Relaxed structures from a DFT study of Zr on B's site in BN (P63/mmc)

They can include metastable forms and reference structures, such as a clean host or a free molecule. Learned potentials proposed many of the starting structures, and made any amorphous part.

A periodic cell (B47N48Zr, charge +1), relaxed in HSE06:
96
Lattice="3.7508 -6.4965 6.5286 -7.5016 0 6.5286 -5.001 -8.662 0" pbc="T T T"
B -3.704 -9.436 1.522
N -6.386 -8.007 1.548
B -2.433 -7.233 1.533
B -3.738 -5.004 1.531
N -3.749 -3.58 1.515
B -2.503 -2.888 1.531
N -2.527 -1.464 1.498
B -1.29 -0.76 1.504
N -3.614 -8.02 1.561
N -2.502 -5.778 1.581
N -5.011 -5.629 1.59
B -1.248 -5.051 1.607
N -1.25 -3.609 1.59
B 0.001 -2.892 1.6
N 0.001 -1.442 1.567
Zr -5.004 -7.237 2.682
B -3.75 -12.273 4.888
N -5.002 -11.546 4.912
N -2.501 -11.55 4.884
B -7.512 -10.11 4.923
B -2.489 -10.114 4.915
N -8.752 -9.383 4.895
N -1.248 -9.384 4.887
B -8.764 -7.943 4.917
B -1.238 -7.945 4.91
N 0 -7.218 4.87
B 0.002 -5.774 4.883
N -1.253 -5.052 4.908
N 1.249 -5.052 4.872
B -6.254 -3.597 4.919
B -3.753 -3.598 4.927
B -1.251 -3.609 4.907
N -5.001 -2.886 4.898
N -2.501 -2.886 4.904
B -5.006 -1.44 4.877
B -5.001 -10.114 4.974
N -6.253 -9.383 4.987
N -3.749 -9.384 4.984
N -7.501 -7.219 4.987
N -2.5 -7.219 4.985
B -7.51 -5.769 4.973
B -2.492 -5.77 4.974
N -6.251 -5.051 4.993
N -3.751 -5.051 4.994
B -6.28 -7.956 5.095
B -3.721 -7.957 5.093
N -5 -7.218 5.063
B -5.002 -5.74 5.095
B -3.821 -13.723 8.047
N -3.76 -12.269 8.111
B -5.012 -11.545 8.145
B -2.53 -11.49 8.068
N -9.969 -10.146 8.069
N -2.525 -10.063 8.069
B -8.731 -9.397 8.1
B -3.769 -9.361 8.134
B -1.26 -9.366 8.069
N -8.701 -7.95 8.078
N -1.265 -7.932 8.099
B -7.475 -7.217 8.144
B -2.511 -7.213 8.146
B -0.02 -7.221 8.056
N -0.053 -5.777 8.052
B -1.282 -5.05 8.123
B -4.988 -2.912 8.135
N -6.257 -12.272 8.153
B -7.501 -11.554 8.163
N -7.491 -10.114 8.153
N -5.004 -10.103 8.159
B -6.249 -9.386 8.169
N -6.238 -7.941 8.165
N -3.762 -7.925 8.157
B -5.003 -7.208 8.187
N -7.502 -5.774 8.163
N -5.011 -5.77 8.182
N -2.519 -5.776 8.159
B -3.759 -5.057 8.182
B -6.258 -5.05 8.179
N -6.252 -3.611 8.158
N -3.745 -3.622 8.167
B -7.506 -14.435 11.394
N -8.752 -13.715 11.38
N -6.251 -13.715 11.41
B -8.75 -12.275 11.397
B -6.253 -12.272 11.41
N -7.5 -11.551 11.396
N -4.998 -11.55 11.432
B -7.497 -10.109 11.394
B -5.002 -10.104 11.406
N -6.25 -9.384 11.384
N -3.75 -9.384 11.406
B -6.249 -7.94 11.386
B -3.752 -7.938 11.389
N -5.001 -7.218 11.384
N -2.501 -7.218 11.391
B -4.999 -5.774 11.391

A periodic cell (B47N48Zr, net moment 1 μB), relaxed in HSE06:
96
Lattice="3.7508 -6.4965 6.5286 -7.5016 0 6.5286 -5.001 -8.662 0" pbc="T T T"
N -6.369 -7.994 1.622
N -5.017 -5.63 1.597
N -2.503 -5.781 1.716
B -1.254 -5.056 1.682
B -3.756 -5.014 1.725
N -1.252 -3.611 1.686
B -2.503 -2.884 1.748
B -0.001 -2.887 1.669
N 0.003 -1.444 1.699
B -1.284 -0.733 1.722
B -3.702 -9.43 1.788
N -3.617 -8.027 1.828
B -2.446 -7.244 1.798
N -3.749 -3.58 1.768
N -2.523 -1.458 1.763
B -3.761 -12.27 4.828
N -2.504 -11.547 4.805
N 1.243 -5.05 4.826
N -5.004 -11.548 4.884
B -7.5 -10.107 4.912
B -5.003 -10.104 4.902
B -2.505 -10.101 4.875
N -8.754 -9.383 4.887
N -6.253 -9.383 4.915
N -3.753 -9.384 4.908
N -1.252 -9.384 4.898
B -8.744 -7.943 4.853
B -6.249 -7.939 4.904
B -3.755 -7.938 4.911
B -1.253 -7.938 4.916
N -7.504 -7.218 4.893
N -5.003 -7.218 4.926
N -2.502 -7.217 4.927
N -0.002 -7.219 4.905
B -7.5 -5.775 4.885
B -5.002 -5.778 4.913
B -2.503 -5.774 4.923
B -0.005 -5.774 4.885
N -6.253 -5.053 4.905
N -3.753 -5.052 4.925
N -1.253 -5.052 4.914
B -6.252 -3.612 4.892
B -3.752 -3.61 4.922
B -1.253 -3.609 4.909
N -5.004 -2.885 4.909
N -2.503 -2.887 4.927
B -4.997 -1.448 4.862
Zr -1.129 -13.765 7
N -6.254 -12.272 8.146
B -7.497 -11.555 8.142
B -5.003 -7.21 8.14
N -5.009 -5.771 8.129
B -3.76 -5.058 8.126
N -3.743 -3.623 8.134
B -3.796 -13.726 8.197
N -3.759 -12.265 8.157
B -5.003 -11.547 8.153
B -2.52 -11.494 8.196
N -7.486 -10.116 8.165
N -5.003 -10.102 8.158
N -2.525 -10.061 8.247
B -8.728 -9.399 8.237
B -6.244 -9.384 8.156
B -3.765 -9.36 8.187
N -6.238 -7.941 8.156
N -3.76 -7.924 8.158
N -1.264 -7.931 8.219
B -7.477 -7.22 8.2
B -2.509 -7.214 8.168
B -0.015 -7.217 8.248
N -7.502 -5.776 8.181
N -2.516 -5.775 8.152
N -0.045 -5.775 8.236
B -6.258 -5.052 8.154
B -1.273 -5.052 8.171
N -6.252 -3.613 8.166
B -4.989 -2.912 8.179
N -9.964 -10.151 8.26
B -1.258 -9.368 8.256
N -8.7 -7.954 8.273
B -7.48 -14.447 11.156
N -8.748 -13.712 11.156
B -8.75 -12.248 11.234
N -6.253 -13.714 11.301
B -6.245 -12.262 11.321
N -7.495 -11.545 11.317
B -3.759 -7.952 11.332
N -5.002 -7.232 11.336
N -2.503 -7.215 11.306
B -5.01 -5.784 11.329
N -5.001 -11.549 11.391
B -7.503 -10.098 11.393
B -5.003 -10.106 11.402
N -6.252 -9.386 11.412
N -3.751 -9.386 11.397
B -6.256 -7.943 11.4

A periodic cell (B47N48Zr, charge -1, net moment 2 μB), relaxed in HSE06:
96
Lattice="3.7508 -6.4965 6.5286 -7.5016 0 6.5286 -5.001 -8.662 0" pbc="T T T"
B -3.705 -9.409 1.738
N -6.375 -8.006 1.672
N -3.626 -8.013 1.745
B -2.457 -7.245 1.744
N -2.498 -5.777 1.697
N -5.007 -5.633 1.669
B -1.253 -5.056 1.671
B -3.756 -5.015 1.737
N -1.248 -3.611 1.685
B -2.503 -2.887 1.746
B 0.002 -2.883 1.664
N 0.003 -1.445 1.688
B -1.286 -0.737 1.73
N -3.746 -3.578 1.776
N -2.525 -1.464 1.765
B -3.764 -12.264 4.817
N -2.516 -11.541 4.806
N 1.235 -5.045 4.803
N -5.01 -11.544 4.876
B -7.505 -10.102 4.914
B -5.006 -10.1 4.893
B -2.507 -10.104 4.865
N -8.754 -9.382 4.899
N -6.255 -9.381 4.912
N -3.755 -9.381 4.897
N -1.251 -9.384 4.889
B -8.748 -7.935 4.863
B -6.248 -7.937 4.897
B -3.753 -7.938 4.896
B -1.249 -7.941 4.901
N -7.497 -7.216 4.891
N -5 -7.218 4.919
N -2.5 -7.218 4.914
N 0 -7.218 4.889
B -7.496 -5.775 4.883
B -4.999 -5.779 4.906
B -2.501 -5.776 4.914
B -0.003 -5.772 4.868
N -6.247 -5.055 4.908
N -3.75 -5.054 4.923
N -1.254 -5.051 4.905
B -6.249 -3.615 4.893
B -3.751 -3.612 4.922
B -1.256 -3.607 4.903
N -5 -2.892 4.91
N -2.504 -2.885 4.927
B -5.003 -1.449 4.873
Zr -1.219 -13.734 6.938
B -7.496 -11.555 8.146
N -6.237 -7.942 8.148
B -5.001 -7.211 8.137
N -5.008 -5.772 8.123
N -2.517 -5.775 8.141
B -6.255 -5.051 8.148
B -3.757 -5.057 8.131
N -3.742 -3.622 8.132
B -3.792 -13.735 8.234
N -6.253 -12.273 8.152
N -3.756 -12.269 8.186
B -4.997 -11.552 8.166
B -2.504 -11.503 8.238
N -9.966 -10.145 8.241
N -7.486 -10.115 8.159
N -5.001 -10.104 8.162
B -8.73 -9.396 8.219
B -6.243 -9.386 8.154
B -3.762 -9.363 8.195
N -3.759 -7.926 8.158
N -1.264 -7.932 8.222
B -7.478 -7.22 8.186
B -2.508 -7.213 8.174
N -7.498 -5.775 8.169
B -1.274 -5.054 8.184
N -6.249 -3.613 8.16
B -4.987 -2.907 8.176
N -2.523 -10.062 8.266
B -1.257 -9.369 8.267
N -8.7 -7.951 8.25
B -0.015 -7.22 8.258
N -0.049 -5.778 8.25
N -8.754 -13.715 11.131
B -7.496 -14.441 11.329
N -6.235 -13.704 11.33
B -8.753 -12.266 11.313
B -6.239 -12.265 11.335
N -7.487 -11.541 11.325
B -3.749 -7.955 11.338
N -5 -7.235 11.324
N -2.501 -7.239 11.33
B -5.006 -5.778 11.306
N -4.992 -11.547 11.387
B -7.499 -10.107 11.386
B -4.999 -10.107 11.395
N -6.248 -9.385 11.403
N -3.748 -9.393 11.394
B -6.249 -7.943 11.386

A periodic cell (B47N48Zr, charge -2, net moment 1 μB), relaxed in HSE06:
96
Lattice="3.7508 -6.4965 6.5286 -7.5016 0 6.5286 -5.001 -8.662 0" pbc="T T T"
N -2.506 -5.779 1.699
N -5.018 -5.623 1.652
B -1.263 -5.059 1.667
B -3.767 -5.015 1.723
N -1.253 -3.612 1.674
B -2.504 -2.88 1.726
B -0.003 -2.882 1.664
N -2.522 -1.458 1.747
N 0.001 -1.449 1.708
B -3.708 -9.41 1.766
N -6.352 -7.988 1.786
N -3.633 -8.023 1.824
B -2.472 -7.253 1.762
N -3.748 -3.574 1.754
B -1.282 -0.715 1.761
B -3.767 -12.276 4.832
N -2.516 -11.544 4.822
B -8.749 -7.93 4.843
N 1.223 -5.041 4.836
N -5.015 -11.54 4.866
B -7.508 -10.099 4.899
B -5.007 -10.101 4.885
B -2.505 -10.113 4.867
N -8.756 -9.38 4.88
N -6.256 -9.379 4.903
N -3.756 -9.382 4.895
N -1.251 -9.386 4.877
B -6.247 -7.935 4.877
B -3.751 -7.939 4.884
B -1.244 -7.94 4.894
N -7.495 -7.214 4.881
N -4.999 -7.217 4.91
N -2.5 -7.217 4.905
N -0.002 -7.219 4.887
B -7.495 -5.774 4.868
B -4.998 -5.779 4.891
B -2.501 -5.775 4.896
B 0.004 -5.764 4.863
N -6.245 -5.055 4.892
N -3.752 -5.052 4.905
N -1.261 -5.048 4.881
B -6.251 -3.614 4.872
B -3.755 -3.609 4.903
B -1.258 -3.606 4.886
N -5.002 -2.891 4.89
N -2.508 -2.882 4.91
B -5.012 -1.443 4.857
Zr -1.188 -13.753 6.922
N -6.255 -12.273 8.139
B -7.499 -11.558 8.133
N -7.489 -10.116 8.14
N -5.004 -10.103 8.149
B -6.247 -9.386 8.14
N -6.242 -7.942 8.138
B -5.005 -7.208 8.144
N -5.011 -5.772 8.126
N -2.516 -5.776 8.132
B -3.759 -5.06 8.135
N -3.744 -3.624 8.121
N -3.758 -12.265 8.188
B -4.998 -11.553 8.155
B -2.509 -11.497 8.226
N -9.968 -10.15 8.224
B -8.736 -9.398 8.201
B -3.767 -9.357 8.185
B -1.259 -9.366 8.247
N -8.707 -7.954 8.233
N -3.762 -7.922 8.151
N -1.264 -7.929 8.203
B -7.485 -7.222 8.178
B -2.509 -7.212 8.165
B -0.012 -7.216 8.237
N -7.505 -5.778 8.17
N -0.043 -5.776 8.234
B -6.26 -5.053 8.161
B -1.27 -5.055 8.169
N -6.252 -3.614 8.159
B -4.99 -2.911 8.167
B -3.774 -13.739 8.255
N -2.528 -10.053 8.252
N -8.752 -13.71 11.124
B -7.503 -14.428 11.328
N -6.228 -13.701 11.302
B -8.746 -12.28 11.306
B -6.237 -12.265 11.314
N -7.482 -11.541 11.305
B -3.762 -7.952 11.33
N -5.004 -7.251 11.333
N -2.503 -7.238 11.322
N -4.988 -11.547 11.369
B -7.496 -10.109 11.366
B -4.998 -10.108 11.371
N -6.248 -9.391 11.371
N -3.747 -9.397 11.368
B -6.239 -7.942 11.369
B -4.982 -5.77 11.566

A periodic cell (B47N48Zr, charge -3), relaxed in HSE06:
96
Lattice="3.7508 -6.4965 6.5286 -7.5016 0 6.5286 -5.001 -8.662 0" pbc="T T T"
N -3.606 -8.025 1.401
B -3.827 -5.038 1.423
N -2.524 -5.781 1.505
N -0.005 -1.421 1.525
B -1.3 -0.651 1.46
B -1.279 -5.053 1.621
B -0.015 -2.862 1.637
N -3.767 -3.592 1.66
N -1.261 -3.605 1.663
B -2.52 -2.874 1.69
N -2.526 -1.44 1.678
Zr -5.165 -7.141 2.325
B -6.286 -7.978 4.422
B -4.985 -5.728 4.391
N -4.987 -7.228 4.569
N -6.255 -9.409 4.805
B -3.745 -7.946 4.784
N -7.519 -7.211 4.762
B -7.498 -5.775 4.815
N -6.263 -5.042 4.753
N -3.726 -5.039 4.784
B -6.256 -3.619 4.836
N -4.999 -11.554 4.906
B -7.497 -10.107 4.864
B -5.014 -10.114 4.853
N -8.754 -9.383 4.865
N -3.752 -9.386 4.851
B -8.756 -7.924 4.863
N -2.496 -7.219 4.867
B -2.498 -5.761 4.858
N -1.243 -5.052 4.924
B -3.743 -3.615 4.853
B -1.244 -3.61 4.911
N -4.999 -2.888 4.85
N -2.495 -2.89 4.92
B -5.007 -1.44 4.894
B -3.737 -12.279 5.018
B -2.503 -10.128 4.98
N -1.249 -9.386 4.998
B -1.242 -7.944 4.957
N 0.004 -7.219 5.012
B 0.022 -5.763 5.009
N -2.511 -11.543 5.101
N 1.244 -5.045 5.107
B -1.237 -12.269 5.585
B 2.506 -5.788 5.592
N -2.685 -14.528 7.246
N -1.263 -12.071 7.248
B -3.795 -13.77 7.814
B -2.476 -11.49 7.814
N -3.71 -12.298 7.979
B -11.207 -9.423 8.009
B -9.947 -7.24 7.994
N -9.963 -10.149 8.125
N -2.514 -10.073 8.122
B -8.726 -9.401 8.145
N -8.697 -7.956 8.109
N -0.035 -5.784 8.138
N -6.231 -12.279 8.225
B -7.485 -11.564 8.237
B -4.966 -11.573 8.169
N -7.477 -10.122 8.208
N -4.987 -10.123 8.203
B -6.233 -9.394 8.21
B -3.75 -9.376 8.208
B -1.258 -9.37 8.181
N -6.234 -7.947 8.217
N -1.27 -7.932 8.246
B -7.476 -7.219 8.166
B -0.018 -7.223 8.195
N -7.51 -5.773 8.188
B -1.258 -5.062 8.233
B -6.264 -5.045 8.227
N -6.258 -3.602 8.212
N -3.737 -3.624 8.244
B -4.987 -2.912 8.205
N -3.758 -7.932 8.256
B -5 -7.211 8.252
B -2.51 -7.214 8.268
N -5.012 -5.771 8.253
N -2.512 -5.776 8.282
B -3.757 -5.059 8.278
N -4.999 -11.546 11.434
B -4.998 -10.108 11.446
N -3.751 -9.385 11.435
N -6.253 -13.709 11.499
B -6.258 -12.263 11.522
B -7.493 -10.122 11.54
N -6.247 -9.385 11.457
B -6.231 -7.94 11.545
B -3.758 -7.937 11.528
N -2.5 -7.222 11.499
B -7.534 -14.416 11.595
N -7.482 -11.539 11.638
N -4.996 -7.242 11.642
N -8.736 -13.725 11.764

A periodic cell (B47N48Zr, charge +1), relaxed in DD-RSH-CAM:
96
Lattice="3.7508 -6.4965 6.5286 -7.5016 0 6.5286 -5.001 -8.662 0" pbc="T T T"
B -3.699 -9.439 1.529
B -2.428 -7.237 1.537
B -3.737 -4.997 1.533
N -3.749 -3.577 1.518
B -2.503 -2.888 1.533
N -2.528 -1.466 1.505
B -1.293 -0.763 1.512
N -6.395 -8.013 1.561
N -3.605 -8.025 1.571
N -2.502 -5.779 1.582
N -5.011 -5.615 1.595
B -1.248 -5.051 1.603
N -1.25 -3.61 1.587
B 0.002 -2.893 1.598
N 0.002 -1.443 1.571
Zr -4.999 -7.242 2.656
B -3.75 -12.273 4.895
N -2.501 -11.55 4.891
N -5.002 -11.545 4.918
B -7.513 -10.11 4.93
B -2.488 -10.115 4.919
N -8.753 -9.383 4.904
N -1.248 -9.384 4.894
B -8.764 -7.943 4.922
B -1.237 -7.945 4.914
N 0 -7.217 4.879
B 0.002 -5.774 4.89
N -1.254 -5.052 4.914
N 1.249 -5.052 4.879
B -6.254 -3.596 4.922
B -3.753 -3.597 4.932
B -1.25 -3.609 4.914
N -5.002 -2.886 4.906
N -2.501 -2.886 4.913
B -5.007 -1.44 4.888
B -5.001 -10.114 4.972
N -6.253 -9.383 4.983
N -3.748 -9.384 4.979
N -7.5 -7.22 4.981
N -5 -7.217 5.029
N -2.5 -7.22 4.979
B -7.509 -5.77 4.969
B -2.493 -5.77 4.971
N -6.25 -5.051 4.984
N -3.752 -5.051 4.987
B -6.281 -7.957 5.08
B -3.72 -7.958 5.077
B -5.002 -5.738 5.079
B -3.826 -13.725 8.055
N -6.257 -12.271 8.148
N -3.76 -12.269 8.113
B -5.012 -11.545 8.141
B -2.532 -11.484 8.071
N -9.967 -10.149 8.074
N -7.49 -10.114 8.148
N -2.527 -10.06 8.069
B -8.729 -9.399 8.101
B -3.769 -9.359 8.126
B -1.261 -9.363 8.069
N -8.697 -7.95 8.08
N -3.764 -7.925 8.144
N -1.267 -7.93 8.096
B -7.473 -7.217 8.136
B -2.513 -7.212 8.137
B -0.022 -7.221 8.06
N -2.52 -5.776 8.149
N -0.056 -5.777 8.058
B -1.284 -5.05 8.12
B -4.987 -2.914 8.131
B -7.501 -11.555 8.157
N -5.005 -10.102 8.15
B -6.249 -9.386 8.159
N -6.237 -7.941 8.153
B -5.004 -7.207 8.173
N -7.502 -5.774 8.153
N -5.01 -5.769 8.168
B -6.258 -5.051 8.168
B -3.758 -5.057 8.171
N -6.251 -3.613 8.15
N -3.745 -3.623 8.159
B -7.506 -14.435 11.402
N -8.752 -13.715 11.386
N -6.251 -13.714 11.418
B -8.75 -12.275 11.404
B -6.252 -12.271 11.417
N -7.499 -11.551 11.403
N -4.997 -11.551 11.436
B -7.496 -10.109 11.403
B -5.002 -10.105 11.412
N -6.249 -9.384 11.393
N -3.751 -9.383 11.412
B -6.249 -7.94 11.395
B -3.752 -7.938 11.398
N -5.001 -7.218 11.391
N -2.501 -7.217 11.4
B -4.999 -5.774 11.398

A periodic cell (B47N48Zr, net moment 1 μB), relaxed in DD-RSH-CAM:
96
Lattice="3.7508 -6.4965 6.5286 -7.5016 0 6.5286 -5.001 -8.662 0" pbc="T T T"
N -5.02 -5.611 1.63
N -6.371 -7.998 1.718
N -3.605 -8.042 1.747
N -2.506 -5.783 1.699
B -1.255 -5.057 1.675
B -3.753 -5.005 1.724
N -3.748 -3.575 1.749
N -1.251 -3.612 1.68
B -2.502 -2.883 1.732
B -0.001 -2.889 1.666
N 0.004 -1.446 1.692
B -1.287 -0.738 1.746
B -3.696 -9.442 1.75
B -2.442 -7.249 1.756
N -2.525 -1.461 1.754
B -3.763 -12.272 4.827
N -2.5 -11.551 4.789
N 1.241 -5.047 4.844
N -5.004 -11.548 4.876
B -7.5 -10.107 4.902
B -5.004 -10.104 4.888
B -2.503 -10.1 4.853
N -8.754 -9.383 4.882
N -6.253 -9.384 4.903
N -3.751 -9.385 4.888
N -1.251 -9.384 4.874
B -8.742 -7.943 4.855
B -6.247 -7.94 4.892
B -3.753 -7.939 4.896
B -1.251 -7.936 4.897
N -7.502 -7.219 4.888
N -5.001 -7.219 4.915
N -2.501 -7.218 4.905
N -0.001 -7.218 4.897
B -7.499 -5.777 4.88
B -5.001 -5.779 4.9
B -2.503 -5.775 4.906
B -0.004 -5.772 4.884
N -6.252 -5.054 4.895
N -3.752 -5.053 4.91
N -1.253 -5.052 4.902
B -6.252 -3.613 4.884
B -3.753 -3.611 4.909
B -1.254 -3.609 4.9
N -5.004 -2.886 4.897
N -2.503 -2.887 4.915
B -4.998 -1.448 4.862
Zr -1.191 -13.732 7.033
N -5.009 -5.771 8.146
B -3.759 -5.061 8.142
B -3.796 -13.73 8.246
N -6.252 -12.271 8.159
N -3.756 -12.264 8.186
B -7.495 -11.558 8.155
B -5 -11.547 8.166
B -2.525 -11.481 8.223
N -9.959 -10.157 8.246
N -7.482 -10.118 8.169
N -5.002 -10.102 8.165
N -2.528 -10.052 8.246
B -8.724 -9.403 8.224
B -6.242 -9.383 8.162
B -3.768 -9.354 8.192
B -1.259 -9.363 8.245
N -6.238 -7.941 8.164
N -3.761 -7.921 8.167
N -1.265 -7.929 8.215
B -7.476 -7.22 8.199
B -5.003 -7.208 8.155
B -2.51 -7.213 8.176
B -0.016 -7.218 8.247
N -7.502 -5.776 8.182
N -2.516 -5.775 8.165
N -0.047 -5.775 8.247
B -6.257 -5.053 8.164
B -1.273 -5.052 8.183
N -6.252 -3.615 8.17
N -3.742 -3.626 8.156
B -4.987 -2.917 8.185
N -8.697 -7.957 8.255
B -7.478 -14.446 11.195
N -8.743 -13.708 11.199
B -8.749 -12.246 11.216
N -6.25 -13.715 11.312
B -6.243 -12.267 11.324
N -7.498 -11.547 11.305
B -3.759 -7.951 11.345
N -2.502 -7.215 11.322
N -5.002 -11.551 11.387
B -7.502 -10.096 11.375
B -5.002 -10.108 11.394
N -6.252 -9.387 11.399
N -3.752 -9.387 11.39
B -6.254 -7.943 11.397
N -5.002 -7.234 11.354
B -5.008 -5.782 11.406

A periodic cell (B47N48Zr, charge -1, net moment 2 μB), relaxed in DD-RSH-CAM:
96
Lattice="3.7508 -6.4965 6.5286 -7.5016 0 6.5286 -5.001 -8.662 0" pbc="T T T"
B -3.7 -9.412 1.737
N -6.385 -8.011 1.677
N -3.614 -8.019 1.743
B -2.452 -7.248 1.743
N -2.498 -5.777 1.697
N -5.007 -5.622 1.676
B -1.254 -5.056 1.673
B -3.756 -5.01 1.737
N -1.248 -3.611 1.686
B -2.503 -2.886 1.742
B 0.002 -2.883 1.667
N 0.004 -1.445 1.689
B -1.29 -0.739 1.731
N -3.746 -3.574 1.768
N -2.528 -1.466 1.76
B -3.764 -12.263 4.818
N -2.517 -11.541 4.808
N 1.235 -5.044 4.806
N -5.011 -11.544 4.872
B -7.505 -10.103 4.906
B -5.006 -10.1 4.888
B -2.506 -10.104 4.86
N -8.754 -9.383 4.892
N -6.255 -9.381 4.906
N -3.755 -9.381 4.891
N -1.251 -9.384 4.881
B -8.748 -7.935 4.86
B -6.248 -7.937 4.891
B -3.753 -7.938 4.89
B -1.25 -7.941 4.893
N -7.497 -7.216 4.886
N -4.999 -7.218 4.916
N -2.5 -7.218 4.907
N 0 -7.218 4.882
B -7.495 -5.775 4.878
B -4.998 -5.78 4.9
B -2.501 -5.776 4.907
B -0.004 -5.772 4.864
N -6.247 -5.056 4.901
N -3.75 -5.054 4.917
N -1.254 -5.051 4.898
B -6.248 -3.615 4.886
B -3.751 -3.612 4.913
B -1.256 -3.607 4.897
N -5 -2.892 4.902
N -2.504 -2.886 4.918
B -5.003 -1.449 4.868
Zr -1.223 -13.731 6.956
B -5.001 -7.21 8.146
N -5.007 -5.772 8.134
B -3.758 -5.057 8.142
N -3.741 -3.622 8.142
B -3.797 -13.737 8.237
N -6.253 -12.273 8.159
N -3.755 -12.269 8.191
B -7.495 -11.556 8.154
B -4.996 -11.552 8.171
B -2.505 -11.498 8.24
N -9.962 -10.148 8.241
N -7.484 -10.116 8.164
N -5.001 -10.104 8.166
B -8.728 -9.397 8.219
B -6.242 -9.386 8.159
B -3.763 -9.361 8.198
N -8.696 -7.953 8.247
N -6.236 -7.942 8.154
N -3.76 -7.925 8.164
N -1.267 -7.931 8.222
B -7.476 -7.22 8.189
B -2.51 -7.212 8.18
N -7.497 -5.775 8.174
N -2.518 -5.775 8.151
N -0.052 -5.779 8.25
B -6.255 -5.051 8.156
B -1.276 -5.054 8.189
N -6.249 -3.613 8.167
B -4.986 -2.909 8.182
N -2.525 -10.058 8.262
B -1.258 -9.367 8.263
B -0.018 -7.22 8.255
N -8.755 -13.714 11.149
B -7.495 -14.441 11.338
N -6.235 -13.704 11.333
B -8.753 -12.265 11.32
B -6.239 -12.266 11.336
N -7.487 -11.542 11.328
B -3.749 -7.955 11.339
N -5 -7.235 11.328
N -2.501 -7.239 11.333
B -5.007 -5.778 11.314
N -4.992 -11.547 11.382
B -7.498 -10.106 11.381
B -4.999 -10.107 11.389
N -6.248 -9.385 11.395
N -3.748 -9.393 11.389
B -6.249 -7.943 11.382

A periodic cell (B47N48Zr, charge -2, net moment 1 μB), relaxed in DD-RSH-CAM:
96
Lattice="3.7508 -6.4965 6.5286 -7.5016 0 6.5286 -5.001 -8.662 0" pbc="T T T"
B -2.465 -7.256 1.748
N -2.505 -5.78 1.687
N -5.019 -5.606 1.664
B -1.262 -5.059 1.66
B -3.766 -5.009 1.714
N -3.748 -3.569 1.733
N -1.253 -3.612 1.669
B -2.504 -2.879 1.71
B -0.003 -2.882 1.666
N -2.525 -1.459 1.734
N 0.002 -1.449 1.715
B -3.701 -9.417 1.763
N -6.362 -7.994 1.846
N -3.618 -8.033 1.799
B -1.286 -0.719 1.777
B -3.769 -12.277 4.824
N -2.515 -11.543 4.82
B -8.748 -7.93 4.847
B 0.004 -5.762 4.847
N 1.22 -5.038 4.823
N -5.016 -11.539 4.856
B -7.508 -10.099 4.889
B -5.006 -10.1 4.874
B -2.505 -10.111 4.859
N -8.756 -9.38 4.877
N -6.256 -9.38 4.894
N -3.754 -9.381 4.882
N -1.249 -9.386 4.866
B -6.245 -7.935 4.867
B -3.75 -7.938 4.872
B -1.241 -7.94 4.879
N -7.494 -7.215 4.877
N -4.997 -7.217 4.9
N -2.498 -7.218 4.888
N 0 -7.218 4.871
B -7.495 -5.776 4.863
B -4.998 -5.78 4.878
B -2.501 -5.775 4.88
N -6.246 -5.056 4.881
N -3.751 -5.053 4.89
N -1.261 -5.047 4.866
B -6.25 -3.615 4.863
B -3.754 -3.61 4.889
B -1.258 -3.606 4.873
N -5.001 -2.892 4.88
N -2.508 -2.882 4.897
B -5.013 -1.444 4.856
Zr -1.219 -13.743 6.962
B -7.498 -11.558 8.148
N -6.24 -7.943 8.147
N -5.012 -5.772 8.138
N -2.517 -5.776 8.143
B -3.76 -5.062 8.147
N -3.742 -3.627 8.138
N -6.255 -12.273 8.151
N -3.76 -12.264 8.205
B -4.998 -11.552 8.166
B -2.512 -11.489 8.233
N -9.963 -10.157 8.23
N -7.488 -10.117 8.152
N -5.005 -10.101 8.157
N -2.53 -10.047 8.243
B -8.734 -9.4 8.206
B -6.247 -9.386 8.15
B -3.768 -9.354 8.186
B -1.259 -9.363 8.232
N -8.701 -7.955 8.231
N -3.763 -7.92 8.157
N -1.265 -7.928 8.196
B -7.482 -7.223 8.181
B -5.006 -7.207 8.154
B -2.51 -7.212 8.168
B -0.013 -7.215 8.228
N -7.504 -5.778 8.17
N -0.046 -5.776 8.231
B -6.26 -5.053 8.168
B -1.272 -5.055 8.176
N -6.252 -3.615 8.166
B -4.987 -2.915 8.178
B -3.778 -13.741 8.278
N -8.749 -13.708 11.157
N -6.229 -13.703 11.319
B -8.748 -12.279 11.31
B -6.237 -12.267 11.325
N -7.484 -11.543 11.316
B -3.763 -7.953 11.331
N -5.002 -7.251 11.33
N -2.503 -7.238 11.334
B -7.504 -14.428 11.356
N -4.989 -11.549 11.368
B -7.495 -10.11 11.363
B -4.999 -10.109 11.367
N -6.248 -9.392 11.363
N -3.747 -9.399 11.362
B -6.236 -7.942 11.36
B -4.988 -5.771 11.596
